Relaxed structures: AgCu3Ni2Sn2

Films of AgCu3Ni2Sn2 with (11-20) faces were cut to different thicknesses. Each has the bulk's composition, and bare surfaces. Indices refer to the conventional cell of the ordered crystal (R-3m). The in-plane lattice was held at the bulk's, and all atoms relaxed.

AgCu3Ni2Sn2 (R-3m), relaxed in PBEsol:
{"group": "R-3m", "cell": {"a": 4.292, "c": 21.06}, "sites": [["Ag", "3b", 0, 0, 0.5], ["Cu", "3a", 0, 0, 0], ["Cu", "6c", 0, 0, 0.3702], ["Ni", "6c", 0, 0, 0.118], ["Sn", "6c", 0, 0, 0.2453]]}

The (11-20) surface of AgCu3Ni2Sn2 (R-3m), 4.3 Å film, relaxed in r2SCAN:
16
Lattice="7.485 0.0007 0 -2.4877 7.0468 0 0 0 15.1462" pbc="T T F"
Ag 3.742 0 6.205
Sn 1.326 1.83 6.281
Sn 3.672 5.218 6.281
Cu 6.197 1.001 6.66
Cu -1.244 3.523 6.669
Cu -1.199 6.046 6.66
Ni 3.794 2.687 6.804
Ni 1.203 4.36 6.804
Ni 2.447 0.837 8.342
Ni 2.551 6.211 8.342
Cu 0 0 8.477
Cu 0.044 2.523 8.487
Cu 4.953 4.525 8.487
Sn 4.915 1.694 8.865
Ag 2.499 3.524 8.941
Sn 0.082 5.353 8.865

The (11-20) surface of AgCu3Ni2Sn2 (R-3m), 4.3 Å film, relaxed in PBEsol:
16
Lattice="7.4447 0 0 -2.475 7.0107 0 0 0 15.1462" pbc="T T F"
Ag 3.722 0 6.245
Sn 1.321 1.823 6.274
Sn 3.649 5.188 6.274
Cu 6.16 0.995 6.666
Cu -1.237 3.505 6.659
Cu -1.19 6.015 6.666
Ni 3.793 2.658 6.795
Ni 1.177 4.352 6.795
Ni 2.414 0.847 8.351
Ni 2.555 6.164 8.351
Cu 0 0 8.487
Cu 0.048 2.51 8.48
Cu 4.922 4.501 8.48
Sn 4.886 1.683 8.872
Ag 2.485 3.505 8.901
Sn 0.083 5.328 8.872

The (11-20) surface of AgCu3Ni2Sn2 (R-3m), 6.4 Å film, relaxed in r2SCAN:
24
Lattice="7.485 0.0007 0 -2.4877 7.0468 0 0 0 17.2925" pbc="T T F"
Sn 1.398 1.806 6.275
Sn 3.599 5.242 6.275
Ag 3.742 0 6.449
Cu 6.405 0.884 6.637
Ni 3.845 2.718 6.596
Ni 1.153 4.329 6.596
Cu -1.407 6.163 6.637
Cu -1.244 3.523 6.808
Cu 0 0 8.646
Ni 2.328 0.864 8.646
Sn 4.919 1.751 8.646
Cu 0.124 2.443 8.646
Ag 2.499 3.524 8.646
Cu 4.873 4.604 8.646
Sn 0.078 5.296 8.646
Ni 2.67 6.184 8.646
Cu -1.244 3.523 10.485
Cu 6.405 0.884 10.655
Ni 3.845 2.718 10.696
Ni 1.153 4.329 10.696
Cu -1.407 6.163 10.655
Ag 3.742 0 10.844
Sn 1.398 1.806 11.018
Sn 3.599 5.242 11.018

The (11-20) surface of AgCu3Ni2Sn2 (R-3m), 6.4 Å film, relaxed in PBEsol:
24
Lattice="7.4447 0 0 -2.475 7.0107 0 0 0 17.2925" pbc="T T F"
Sn 1.395 1.791 6.286
Sn 3.575 5.22 6.286
Ag 3.722 0 6.47
Cu 6.36 0.888 6.638
Ni 3.829 2.701 6.6
Ni 1.141 4.31 6.6
Cu -1.39 6.122 6.638
Cu -1.237 3.505 6.801
Cu 0 0 8.646
Ni 2.315 0.865 8.646
Sn 4.892 1.739 8.646
Cu 0.12 2.437 8.646
Ag 2.485 3.505 8.646
Cu 4.85 4.574 8.646
Sn 0.078 5.272 8.646
Ni 2.655 6.146 8.646
Cu -1.237 3.505 10.492
Cu 6.36 0.888 10.654
Ni 3.829 2.701 10.693
Ni 1.141 4.31 10.693
Cu -1.39 6.122 10.654
Ag 3.722 0 10.822
Sn 1.395 1.791 11.006
Sn 3.575 5.22 11.006

The (11-20) surface of AgCu3Ni2Sn2 (R-3m), 8.6 Å film, relaxed in r2SCAN:
32
Lattice="7.485 0.0007 0 -2.4877 7.0468 0 0 0 19.4387" pbc="T T F"
Sn 1.321 1.821 6.11
Sn 3.676 5.227 6.11
Ag 3.742 0 6.361
Ni 3.639 2.782 6.71
Cu -1.244 3.523 6.744
Ni 1.358 4.266 6.71
Cu 6.483 0.758 6.8
Cu -1.485 6.289 6.8
Ni 2.289 0.876 8.42
Ni 2.708 6.171 8.42
Cu 0.119 2.427 8.475
Cu 4.878 4.621 8.475
Sn 4.904 1.792 8.632
Sn 0.093 5.255 8.632
Ag 2.499 3.524 8.934
Cu 0 0 9.047
Cu -1.244 3.523 10.391
Ag 3.742 0 10.505
Sn 1.337 1.732 10.807
Sn 3.66 5.316 10.807
Cu 6.122 1.098 10.963
Ni 3.952 2.648 11.019
Ni 1.046 4.399 11.019
Cu -1.124 5.95 10.963
Cu -0.242 2.766 12.639
Cu 5.239 4.282 12.639
Cu 0 0 12.694
Ni 2.602 0.742 12.729
Ni 2.395 6.305 12.729
Ag 2.499 3.524 13.078
Sn 4.92 1.703 13.328
Sn 0.077 5.344 13.328

The (11-20) surface of AgCu3Ni2Sn2 (R-3m), 8.6 Å film, relaxed in PBEsol:
32
Lattice="7.4447 0 0 -2.475 7.0107 0 0 0 19.4387" pbc="T T F"
Sn 1.325 1.803 6.125
Sn 3.645 5.208 6.125
Ag 3.722 0 6.397
Ni 3.636 2.764 6.721
Cu -1.237 3.505 6.735
Ni 1.334 4.247 6.721
Cu 6.438 0.764 6.803
Cu -1.468 6.246 6.803
Ni 2.28 0.874 8.435
Ni 2.689 6.137 8.435
Cu 0.116 2.422 8.473
Cu 4.854 4.589 8.473
Sn 4.879 1.779 8.647
Sn 0.091 5.232 8.647
Ag 2.485 3.505 8.926
Cu 0 0 9.038
Cu -1.237 3.505 10.401
Ag 3.722 0 10.513
Sn 1.328 1.726 10.792
Sn 3.642 5.284 10.792
Cu 6.091 1.084 10.966
Ni 3.927 2.631 11.004
Ni 1.043 4.379 11.004
Cu -1.121 5.927 10.966
Cu -0.23 2.741 12.635
Cu 5.2 4.27 12.635
Cu 0 0 12.704
Ni 2.572 0.742 12.718
Ni 2.398 6.269 12.718
Ag 2.485 3.505 13.042
Sn 4.882 1.702 13.314
Sn 0.087 5.309 13.314

The (11-20) surface of AgCu3Ni2Sn2 (R-3m), 10.7 Å film, relaxed in r2SCAN:
40
Lattice="7.485 0.0007 0 -2.4877 7.0468 0 0 0 21.585" pbc="T T F"
Sn 1.334 1.823 6.209
Sn 3.663 5.224 6.209
Ag 3.742 0 6.354
Ni 3.717 2.745 6.605
Ni 1.28 4.303 6.605
Cu -1.244 3.523 6.736
Cu 6.469 0.792 6.759
Cu -1.471 6.255 6.759
Ni 2.328 0.847 8.515
Ni 2.669 6.2 8.515
Sn 4.878 1.754 8.578
Cu 0.028 2.496 8.622
Cu 4.969 4.552 8.622
Sn 0.12 5.293 8.578
Ag 2.499 3.524 8.762
Cu 0 0 8.914
Ag 3.742 0 10.792
Cu 6.224 1.071 10.792
Sn 1.38 1.717 10.792
Ni 3.964 2.701 10.792
Cu -1.244 3.523 10.792
Ni 1.033 4.347 10.792
Sn 3.617 5.331 10.792
Cu -1.227 5.977 10.792
Cu 0 0 12.671
Ag 2.499 3.524 12.823
Sn 4.878 1.754 13.007
Cu 0.028 2.496 12.963
Cu 4.969 4.552 12.963
Sn 0.12 5.293 13.007
Ni 2.328 0.847 13.07
Ni 2.669 6.2 13.07
Cu 6.469 0.792 14.826
Cu -1.244 3.523 14.849
Cu -1.471 6.255 14.826
Ni 3.717 2.745 14.98
Ni 1.28 4.303 14.98
Ag 3.742 0 15.231
Sn 1.334 1.823 15.376
Sn 3.663 5.224 15.376

The (11-20) surface of AgCu3Ni2Sn2 (R-3m), 10.7 Å film, relaxed in PBEsol:
40
Lattice="7.4447 0 0 -2.475 7.0107 0 0 0 21.585" pbc="T T F"
Sn 1.337 1.81 6.233
Sn 3.633 5.201 6.233
Ag 3.722 0 6.396
Ni 3.723 2.721 6.616
Ni 1.247 4.29 6.616
Cu -1.237 3.505 6.738
Cu 6.42 0.801 6.759
Cu -1.45 6.21 6.759
Ni 2.318 0.845 8.536
Ni 2.652 6.166 8.536
Sn 4.853 1.743 8.601
Cu 0.024 2.489 8.635
Cu 4.946 4.521 8.635
Sn 0.117 5.268 8.601
Ag 2.485 3.505 8.751
Cu 0 0 8.9
Ag 3.722 0 10.792
Cu 6.201 1.054 10.792
Sn 1.377 1.711 10.792
Ni 3.926 2.692 10.792
Cu -1.237 3.505 10.792
Ni 1.043 4.319 10.792
Sn 3.593 5.3 10.792
Cu -1.231 5.957 10.792
Cu 0 0 12.685
Ag 2.485 3.505 12.834
Cu 0.024 2.489 12.95
Cu 4.946 4.521 12.95
Ni 2.318 0.845 13.049
Sn 4.853 1.743 12.984
Sn 0.117 5.268 12.984
Ni 2.652 6.166 13.049
Cu 6.42 0.801 14.826
Cu -1.237 3.505 14.847
Cu -1.45 6.21 14.826
Ni 3.723 2.721 14.969
Ni 1.247 4.29 14.969
Ag 3.722 0 15.189
Sn 1.337 1.81 15.352
Sn 3.633 5.201 15.352
